Computed properties of RhCuAl4 (P3m1)

This crystal was built from AgCuAl4 (P3m1; itself made from Al by substitution) by replacing Ag by Rh.

The geometry is from r2SCAN (our DFT code, 500 eV cutoff) under symmetry constraints. Values from PBEsol (our DFT code) follow a separate relaxation.

Computing times, on virtual CPUs of a shared AMD EPYC server
Method | k-points | One run
r2SCAN (our DFT code) | 14×14×3 | 40 s on 1 CPU
PBEsol (our DFT code) | 14×14×3 | 20 s on 1 CPU
r2SCAN+D3(BJ) (our DFT code) | 14×14×3 | 22 s on 1 CPU
MS-B86bl (VASP) | 14×14×3 | not given
HSE06 (our DFT code) | 11×11×3 | 78 s on 2 CPUs
HSE03 (our DFT code) | 11×11×3 | 69 s on 2 CPUs
One run is the wall time to compute the 6-atom cell from scratch, at fixed geometry with those k-points, plus any analysis of its bands, orbitals and charges, which differs between methods.

The plasma energy is the unscreened one, from the bands' slopes on the Fermi surface, which was sampled on a fine grid of its own, and not on the k-mesh. It is not the plasmon's energy, which is shifted by transitions between bands. Among metals that have been measured, Drude fits to optical data mostly come within 10% of such values for simple and noble metals. They are up to about 40% lower for transition metals and their compounds, and lower still for strongly correlated ones. The mean over directions is a root mean square. The resistivity is only the part that phonons cause in a perfect, ordered crystal, by the Boltzmann equation with harmonic phonons and no thermal expansion. In tests, half of 74 compounds measured 1.1 to 2 times r2SCAN's value, or 1.2 to 2.1 times PBEsol's, in part from their defects. A quarter measured more, carbides often several times as much, and a few about a third less than was computed. The mean over directions is the inverse of the mean conductivity, and is near a polycrystal's value.

The crystal is trigonal (P3m1). Its primitive cell in POSCAR format:
RhCuAl4
1.0
2.7957 0 0
-1.3978 2.4211 0
0 0 12.9969
Al Cu Rh
4 1 1
Direct
0 0 0.0067
0.3333 0.6667 0.1862
0.3333 0.6667 0.6451
0.6667 0.3333 0.8253
0.6667 0.3333 0.3372
0 0 0.4995

Formation energy (eV/atom): r2SCAN gives −0.150, PBEsol gives −0.137
Volume per atom (Å³): r2SCAN gives 14.66, PBEsol gives 14.69
Resistivity from phonons at 300 K (mean over directions), in μΩ cm: r2SCAN gives 7.33, PBEsol gives 7.75
Drude plasma energy (mean over directions), in eV: r2SCAN gives 6.71, PBEsol gives 6.58

It has no band gap in r2SCAN. It has none in HSE06 or HSE03 either.

At 0 K, r2SCAN finds no imaginary vibration in a supercell of 300 atoms.